Relaxed structures: Mn3Sn

Films of Mn3Sn with (0001) faces were cut to different thicknesses. Each has the bulk's composition, and bare surfaces. The in-plane lattice was held at the bulk's, and all atoms relaxed.

Mn3Sn (P63/mmc), spin-polarized, relaxed in PBE (VASP):
{"group": "P6_3/mmc", "cell": {"a": 5.449, "c": 4.315}, "sites": [["Mn", "6h", 0.1509, 0.3017, 0.25], ["Sn", "2d", "1/3", "2/3", 0.75]]}

The (0001) surface of Mn3Sn (P63/mmc), 4.3 Å film, spin-polarized, relaxed in PBE (VASP):
8
Lattice="5.4474 0 0 -2.7237 4.7176 0 0 0 15.1566" pbc="T T F"
Sn 0 3.145 6.101
Mn 1.391 0.803 6.541
Mn 4.057 0.803 6.541
Mn 2.724 3.112 6.541
Mn 0 1.606 8.616
Mn -1.333 3.915 8.616
Mn 1.333 3.915 8.616
Sn 2.724 1.573 9.055

The (0001) surface of Mn3Sn (P63/mmc), 6.5 Å film, spin-polarized, relaxed in PBE (VASP):
12
Lattice="5.4474 0 0 -2.7237 4.7176 0 0 0 17.3133" pbc="T T F"
Sn 0 3.145 6.127
Mn 1.341 0.774 6.401
Mn 4.107 0.774 6.401
Mn 2.724 3.17 6.401
Mn 0 1.563 8.657
Sn 2.724 1.573 8.657
Mn -1.37 3.936 8.657
Mn 1.37 3.936 8.657
Mn 1.341 0.774 10.912
Mn 4.107 0.774 10.912
Mn 2.724 3.17 10.912
Sn 0 3.145 11.186

The (0001) surface of Mn3Sn (P63/mmc), 8.6 Å film, spin-polarized, relaxed in PBE (VASP):
16
Lattice="5.4474 0 0 -2.7237 4.7176 0 0 0 19.4699" pbc="T T F"
Sn 0 3.145 6.206
Mn 1.333 0.77 6.548
Mn 4.114 0.77 6.548
Mn 2.724 3.178 6.548
Mn 0 1.417 8.641
Mn -1.496 4.009 8.641
Mn 1.496 4.009 8.641
Sn 2.724 1.573 8.765
Sn 0 3.145 10.705
Mn 1.227 0.709 10.829
Mn 4.22 0.709 10.829
Mn 2.724 3.3 10.829
Mn 0 1.54 12.922
Mn -1.39 3.948 12.922
Mn 1.39 3.948 12.922
Sn 2.724 1.573 13.264
